Relaxed structures: Mg14ZnAl

One point defect at a time was put into Mg14ZnAl: Mg vacancy (site 3 of 7); Mg vacancy (site 5 of 7); O interstitial. The perfect cell has 32 atoms. Its lattice was held, and the atoms relaxed.

Mg14ZnAl (Amm2), relaxed in PBE (VASP):
{"group": "Amm2", "cell": {"a": 10.109, "b": 6.327, "c": 10.907}, "sites": [["Al", "2b", 0.5, 0, 0.1683], ["Mg", "2a", 0, 0, 0.1656], ["Mg", "2a", 0, 0, 0.6659], ["Mg", "4c", 0.2531, 0, 0.332], ["Mg", "4c", 0.2546, 0, 0.8317], ["Mg", "4d", 0, 0.2497, 0.9179], ["Mg", "4e", 0.5, 0.2497, 0.4125], ["Mg", "8f", 0.263, 0.2487, 0.5857], ["Zn", "2b", 0.5, 0, 0.6692]]}

A neutral Mg vacancy (site 3 of 7) in Mg14ZnAl (Amm2), 32-atom cell, relaxed in PBE (VASP):
31
Lattice="0 -6.3268 0 10.1091 0 0 0 0 10.9066" pbc="T T T"
Mg 2.613 -4.741 0.939
Mg 7.497 -4.741 0.939
Mg 2.653 -1.591 0.909
Mg 7.456 -1.591 0.909
Mg 0 -3.154 1.831
Zn 5.055 -3.164 1.76
Mg 0 -0.002 1.805
Al 5.055 -0.027 1.845
Mg 2.719 -3.133 3.625
Mg 7.391 -3.133 3.625
Mg 2.582 -0.024 3.614
Mg 7.527 -0.024 3.614
Mg 0 -4.73 4.517
Mg 5.055 -4.92 4.609
Mg 0 -1.593 4.567
Mg 2.985 -1.542 6.321
Mg 7.124 -1.542 6.321
Mg 2.601 -4.732 6.362
Mg 7.508 -4.732 6.362
Mg 0 -3.131 7.241
Mg 0 -0.014 7.229
Al 5.055 -3.359 7.405
Zn 5.055 -6.144 7.457
Mg 2.556 -6.314 9.057
Mg 7.553 -6.314 9.057
Mg 2.545 -3.155 9.065
Mg 7.564 -3.155 9.065
Mg 5.055 -1.57 9.892
Mg 0 -4.736 9.991
Mg 0 -1.574 10.008
Mg 5.055 -4.739 10.064

A neutral Mg vacancy (site 5 of 7) in Mg14ZnAl (Amm2), 32-atom cell, relaxed in PBE (VASP):
31
Lattice="0 -6.3268 0 10.1091 0 0 0 0 10.9066" pbc="T T T"
Mg 2.679 -4.736 0.916
Mg 7.431 -4.734 0.95
Mg 2.629 -1.589 0.911
Mg 7.484 -1.585 0.926
Mg 10.092 -6.323 1.793
Mg 10.098 -3.169 1.8
Zn 5.05 -3.092 1.857
Al 5.051 -0.065 1.859
Mg 2.523 -6.318 3.617
Mg 2.538 -3.138 3.638
Mg 7.494 -3.127 3.628
Mg 7.51 -0.003 3.636
Mg 5.04 -4.707 4.462
Mg 10.083 -4.734 4.553
Mg 10.105 -1.572 4.555
Mg 4.903 -1.529 4.734
Mg 2.703 -4.791 6.354
Mg 7.447 -4.755 6.394
Mg 7.482 -1.578 6.398
Mg 0.043 -3.153 7.228
Mg 0.028 -0.003 7.235
Al 5.052 -3.125 7.302
Zn 5.081 -0.043 7.326
Mg 2.585 -3.17 9.002
Mg 2.607 -0.055 8.979
Mg 7.579 -3.18 9.086
Mg 7.576 -0.007 9.091
Mg 5.068 -4.771 9.935
Mg 0.031 -4.755 9.992
Mg 0.033 -1.59 9.979
Mg 5.072 -1.605 9.98

A neutral O interstitial in Mg14ZnAl (Amm2), 32-atom cell, relaxed in PBE (VASP):
33
Lattice="0 -6.3268 0 10.1091 0 0 0 0 10.9066" pbc="T T T"
Mg 2.698 -4.679 0.889
Mg 7.378 -4.683 0.911
Mg 2.567 -1.538 0.936
Mg 7.448 -1.542 0.893
Mg 10.096 -6.304 1.799
Mg 10.101 -3.093 1.803
Zn 4.996 -3.033 1.824
Al 5.005 -0.017 1.802
O 1.286 -1.527 2.678
Mg 2.499 -6.3 3.583
Mg 7.514 -6.279 3.6
Mg 2.511 -3.078 3.581
Mg 7.508 -3.103 3.596
Mg 5.004 -4.679 4.418
Mg 5.008 -1.516 4.529
Mg 10.099 -1.532 4.473
Mg 10.02 -4.693 4.56
Mg 2.637 -4.709 6.347
Mg 7.37 -4.714 6.358
Mg 2.62 -1.526 6.392
Mg 7.432 -1.532 6.357
Mg 10.071 -6.278 7.216
Mg 10.074 -3.119 7.215
Zn 5.016 -6.316 7.286
Al 5.018 -3.093 7.267
Mg 7.5 -6.285 9.041
Mg 7.51 -3.127 9.045
Mg 2.523 -6.286 9.065
Mg 2.515 -3.12 9.067
Mg 5.03 -4.716 9.866
Mg 5.012 -1.551 9.948
Mg 10.046 -1.538 9.941
Mg 10.066 -4.703 10.021
